Relaxed structures: Nb3Te4

In Nb3Te4, every Nb atom was replaced by V, Sb or Ta. Each began in the structure of Nb3Te4, and the atoms and the lattice relaxed within its symmetry.

V3Te4 (P63/m), relaxed in PBE (GPAW):
{"group": "P6_3/m", "cell": {"a": 10.329, "c": 3.548}, "sites": [["Te", "2c", "1/3", "2/3", 0.25], ["Te", "6h", 0.063, 0.339, 0.75], ["V", "6h", 0.1025, 0.6129, 0.75]]}

V3Te4 (P63/m), relaxed in PBEsol (VASP):
{"group": "P6_3/m", "cell": {"a": 10.167, "c": 3.486}, "sites": [["Te", "2c", "1/3", "2/3", 0.25], ["Te", "6h", 0.0645, 0.338, 0.75], ["V", "6h", 0.1029, 0.6133, 0.75]]}

Sb3Te4 (P63/m), unstable to distortion according to a learned potential, relaxed in PBE (GPAW):
{"group": "P6_3/m", "cell": {"a": 11.366, "c": 4.303}, "sites": [["Sb", "6h", 0.1158, 0.6594, 0.75], ["Te", "2c", "1/3", "2/3", 0.25], ["Te", "6h", 0.0374, 0.288, 0.75]]}

Sb3Te4 (P63/m), unstable to distortion according to a learned potential, relaxed in PBEsol (VASP):
{"group": "P6_3/m", "cell": {"a": 11.047, "c": 4.215}, "sites": [["Sb", "6h", 0.1072, 0.6497, 0.75], ["Te", "2c", "1/3", "2/3", 0.25], ["Te", "6h", 0.0405, 0.2811, 0.75]]}

Ta3Te4 (P63/m), relaxed in PBE (GPAW):
{"group": "P6_3/m", "cell": {"a": 10.822, "c": 3.61}, "sites": [["Ta", "6h", 0.0987, 0.6103, 0.75], ["Te", "2c", "1/3", "2/3", 0.25], ["Te", "6h", 0.0693, 0.3382, 0.75]]}
